Relaxed structures: Y2Ir4GeSi3

One point defect at a time was put into Y2Ir4GeSi3: Ir vacancy (site 1 of 3); Ge-on-Ir antisite (site 2 of 3); B interstitial. The perfect cell has 30 atoms. Its lattice was held, and the atoms relaxed.

Y2Ir4GeSi3 (P-4m2), relaxed in r2SCAN:
{"group": "P-4m2", "cell": {"a": 4.138, "c": 9.83}, "sites": [["Ge", "1c", 0.5, 0.5, 0.5], ["Ir", "1a", 0, 0, 0], ["Ir", "1b", 0.5, 0.5, 0], ["Ir", "2g", 0, 0.5, 0.3677], ["Si", "1d", 0, 0, 0.5], ["Si", "2g", 0, 0.5, 0.1292], ["Y", "2g", 0, 0.5, 0.7476]]}

Y2Ir4GeSi3 (P-4m2), relaxed in PBEsol:
{"group": "P-4m2", "cell": {"a": 4.117, "c": 9.798}, "sites": [["Ge", "1c", 0.5, 0.5, 0.5], ["Ir", "1a", 0, 0, 0], ["Ir", "1b", 0.5, 0.5, 0], ["Ir", "2g", 0, 0.5, 0.3677], ["Si", "1d", 0, 0, 0.5], ["Si", "2g", 0, 0.5, 0.1297], ["Y", "2g", 0, 0.5, 0.748]]}

A neutral Ir vacancy (site 1 of 3) in Y2Ir4GeSi3 (P-4m2), 30-atom cell, relaxed in r2SCAN:
{"group": "C222", "cell": {"a": 5.852, "b": 17.557, "c": 9.83}, "sites": [["Ge", "2c", 0, 0.5, 0.5], ["Ge", "4h", 0, 0.1624, 0.5], ["Ir", "2b", 0, 0.5, 0], ["Ir", "4g", 0, 0.1695, 0], ["Ir", "4g", 0, 0.3333, 0], ["Ir", "4k", 0.25, 0.25, 0.3749], ["Ir", "8l", 0.2476, 0.0805, 0.6392], ["Si", "2d", 0, 0, 0.5], ["Si", "4h", 0, 0.338, 0.5], ["Si", "4k", 0.25, 0.25, 0.1337], ["Si", "8l", 0.2432, 0.0834, 0.8808], ["Y", "4k", 0.25, 0.25, 0.7443], ["Y", "8l", 0.2464, 0.4152, 0.2441]]}

A neutral Ir vacancy (site 1 of 3) in Y2Ir4GeSi3 (P-4m2), 30-atom cell, relaxed in PBEsol:
{"group": "C222", "cell": {"a": 5.822, "b": 17.467, "c": 9.798}, "sites": [["Ge", "2c", 0, 0.5, 0.5], ["Ge", "4h", 0, 0.1625, 0.5], ["Ir", "2b", 0, 0.5, 0], ["Ir", "4g", 0, 0.1699, 0], ["Ir", "4g", 0, 0.3336, 0], ["Ir", "4k", 0.25, 0.25, 0.3747], ["Ir", "8l", 0.2473, 0.0805, 0.6395], ["Si", "2d", 0, 0, 0.5], ["Si", "4h", 0, 0.3378, 0.5], ["Si", "4k", 0.25, 0.25, 0.1341], ["Si", "8l", 0.2396, 0.0823, 0.8815], ["Y", "4k", 0.25, 0.25, 0.7453], ["Y", "8l", 0.2446, 0.415, 0.2445]]}

A neutral Ge-on-Ir antisite (site 2 of 3) in Y2Ir4GeSi3 (P-4m2), 30-atom cell, relaxed in r2SCAN:
{"group": "C222", "cell": {"a": 5.852, "b": 17.557, "c": 9.83}, "sites": [["Ge", "2b", 0, 0.5, 0], ["Ge", "2c", 0, 0.5, 0.5], ["Ge", "4h", 0, 0.1663, 0.5], ["Ir", "2a", 0, 0, 0], ["Ir", "4g", 0, 0.1657, 0], ["Ir", "4g", 0, 0.331, 0], ["Ir", "4k", 0.25, 0.25, 0.3692], ["Ir", "8l", 0.2488, 0.0834, 0.631], ["Si", "2d", 0, 0, 0.5], ["Si", "4h", 0, 0.3338, 0.5], ["Si", "4k", 0.25, 0.25, 0.1307], ["Si", "8l", 0.2431, 0.0865, 0.867], ["Y", "4k", 0.25, 0.25, 0.7459], ["Y", "8l", 0.2462, 0.4168, 0.2514]]}

A neutral Ge-on-Ir antisite (site 2 of 3) in Y2Ir4GeSi3 (P-4m2), 30-atom cell, relaxed in PBEsol:
{"group": "C222", "cell": {"a": 5.822, "b": 17.467, "c": 9.798}, "sites": [["Ge", "2b", 0, 0.5, 0], ["Ge", "2c", 0, 0.5, 0.5], ["Ge", "4h", 0, 0.1664, 0.5], ["Ir", "2a", 0, 0, 0], ["Ir", "4g", 0, 0.1659, 0], ["Ir", "4g", 0, 0.331, 0], ["Ir", "4k", 0.25, 0.25, 0.3692], ["Ir", "8l", 0.2489, 0.0834, 0.631], ["Si", "2d", 0, 0, 0.5], ["Si", "4h", 0, 0.3338, 0.5], ["Si", "4k", 0.25, 0.25, 0.1313], ["Si", "8l", 0.2431, 0.0866, 0.8667], ["Y", "4k", 0.25, 0.25, 0.7461], ["Y", "8l", 0.2463, 0.4169, 0.2509]]}

A neutral B interstitial in Y2Ir4GeSi3 (P-4m2), 30-atom cell, relaxed in r2SCAN:
31
Lattice="4.1381 4.1381 0 -8.2762 4.1381 0 0 0 9.8297" pbc="T T T"
Ir -2.08 2.079 0.033
Ir -4.134 4.112 0.022
Ir 4.135 4.138 0.02
Ir -0.011 4.164 0.022
Ir -2.065 6.198 0.033
Si -2.073 4.138 1.293
Si 2.062 4.119 1.267
Si -6.207 4.158 1.267
Y 0.019 2.092 2.452
Y -4.164 6.184 2.452
Y -0.004 6.207 2.568
Ir -6.266 4.053 3.612
Ir -2.073 4.138 3.63
Ir 2.121 4.223 3.612
Ge 2.065 2.069 4.687
Si -4.172 4.148 4.911
Si 0.027 4.128 4.911
Ge -1.963 2.126 4.973
Si 4.135 4.138 4.997
Ge -2.183 6.15 4.973
Ir -0.004 6.207 6.17
Ir 0.22 2.104 6.284
Ir -4.365 6.172 6.284
Y -2.073 4.138 7.327
B 2.065 2.069 7.365
Y -6.255 3.782 7.368
Y 2.11 4.494 7.368
Si -0.008 2.109 8.612
Si -4.137 6.167 8.612
Si -0.004 6.207 8.554
Ir 2.065 2.069 9.72

A neutral B interstitial in Y2Ir4GeSi3 (P-4m2), 30-atom cell, relaxed in PBEsol:
31
Lattice="4.1169 4.1169 0 -8.2339 4.1169 0 0 0 9.7983" pbc="T T T"
Ir -2.072 2.068 0.039
Ir -4.112 4.09 0.021
Ir -0.012 4.143 0.021
Ir 4.113 4.117 0.017
Ir -2.052 6.166 0.039
Si -6.176 4.143 1.266
Si -2.062 4.117 1.298
Si 2.052 4.091 1.266
Y 0.023 2.083 2.439
Y -4.147 6.151 2.439
Y -0.004 6.175 2.55
Ir -6.239 4.022 3.599
Ir -2.062 4.117 3.623
Ir 2.115 4.212 3.599
Ge 2.055 2.058 4.667
Si -4.157 4.12 4.89
Si 0.033 4.114 4.89
Ge -1.955 2.116 4.969
Si 4.113 4.117 4.989
Ge -2.169 6.118 4.969
Ir -0.004 6.175 6.154
Ir 0.216 2.099 6.257
Ir -4.34 6.135 6.257
Y -2.062 4.117 7.308
B 2.055 2.058 7.353
Y -6.225 3.77 7.352
Y 2.101 4.464 7.352
Si -0.004 6.175 8.521
Si -0.019 2.098 8.574
Si -4.105 6.136 8.575
Ir 2.055 2.058 9.678
